Relaxed structures: HfPtSe4

A uniaxial stress strained HfPtSe4 along [001]. Positive strain is tensile. Indices refer to the conventional cell of the ordered crystal (P2/m). On the hexagonal axes of the simpler crystal in which Hf and Pt aren't told apart, [001] is of the type <10-10>. The atoms and the rest of the lattice relaxed, so that the only stress is the imposed one.

HfPtSe4 (P2/m), +0.5% uniaxial strain along [001], relaxed in PBE+D3(BJ) (GPAW):
{"group": "P2/m", "cell": {"a": 5.87, "b": 3.74, "c": 6.141, "beta": 92.04}, "sites": [["Hf", "1f", 0, 0.5, 0.5], ["Pt", "1a", 0, 0, 0], ["Se", "2m", 0.2725, 0, 0.6792], ["Se", "2n", 0.254, 0.5, 0.1507]]}

HfPtSe4 (P2/m), +1% uniaxial strain along [001], relaxed in PBE+D3(BJ) (GPAW):
{"group": "P2/m", "cell": {"a": 5.859, "b": 3.737, "c": 6.171, "beta": 91.89}, "sites": [["Hf", "1f", 0, 0.5, 0.5], ["Pt", "1a", 0, 0, 0], ["Se", "2m", 0.2723, 0, 0.6793], ["Se", "2n", 0.2537, 0.5, 0.1508]]}

HfPtSe4 (P2/m), +1.5% uniaxial strain along [001], relaxed in PBE+D3(BJ) (GPAW):
{"group": "P2/m", "cell": {"a": 5.847, "b": 3.734, "c": 6.202, "beta": 91.73}, "sites": [["Hf", "1f", 0, 0.5, 0.5], ["Pt", "1a", 0, 0, 0], ["Se", "2m", 0.272, 0, 0.6794], ["Se", "2n", 0.2534, 0.5, 0.1508]]}

HfPtSe4 (P2/m), +1.5% uniaxial strain along [001], other dimensions held, relaxed in PBE+D3(BJ) (GPAW):
{"group": "P2/m", "cell": {"a": 5.881, "b": 3.743, "c": 6.202, "beta": 92.23}, "sites": [["Hf", "1f", 0, 0.5, 0.5], ["Pt", "1a", 0, 0, 0], ["Se", "2m", 0.2702, 0, 0.6815], ["Se", "2n", 0.2522, 0.5, 0.1523]]}
